TiMoN2 (P3m1)

The starting structure is that of TaN (P6_3mc), with Ta replaced by equal parts of Ti and Mo in one ordered arrangement.

Method
The geometry is from PBE (GPAW, 850 eV cutoff) under symmetry constraints. Values from the machine-learned potential PET-OMat-S follow a separate relaxation.

Computing times, on virtual CPUs of a shared server
Method | k-points | One run
PBE (GPAW) | 15×15×7 | 3 min on 2 CPUs
r2SCAN (VASP) | 15×15×7 | not given
PET-OMat-S | n/a | under 1 s on 1 CPU
One run is the wall time to compute the 4-atom cell from scratch, at fixed geometry with those k-points, plus any analysis of its bands, orbitals and charges, which differs between methods.

A machine-learned potential finds that this structure, once disturbed, distorts and gains at least 84 meV per atom. The Fermi velocity is from interpolated bands, which at times puts it 10 to 20% too low. The density of states is a broadened average over interpolated bands, and can be 20% or more from the value at the Fermi level itself.

Structure
The crystal is trigonal (P3m1). Its primitive cell in JSON:
{"lattice_angstrom": [[3.0951, 0.0, 0.0], [-1.5476, 2.6804, 0.0], [0.0, 0.0, 5.7931]], "species": ["N", "N", "Ti", "Mo"], "fractional": [[0.3333, 0.6667, 0.3783], [0.6667, 0.3333, 0.8454], [0.6667, 0.3333, 0.5121], [0.3333, 0.6667, 0.0342]]}

Properties
Property | Method and value
Formation energy (eV/atom) | PBE gives −0.764, PET-OMat-S gives −0.813
Volume per atom (Å³) | PBE gives 12.02, PET-OMat-S gives 12.10
Bulk modulus (GPa) | PET-OMat-S gives 214
Density of states at E_F (states/eV per atom) | PBE gives 0.44
Mean Fermi velocity (10⁵ m/s) | PBE gives 2.5

It has no band gap in PBE, and the states at the Fermi level are mainly Mo d and Ti d. Local-orbital PBE in the program SIESTA disagrees on the formation energy, giving −1.020 eV/atom.

Stability
At 0 K, PET-OMat-S finds it unstable, with imaginary vibration in a supercell of 16 atoms (down to 36i cm⁻¹).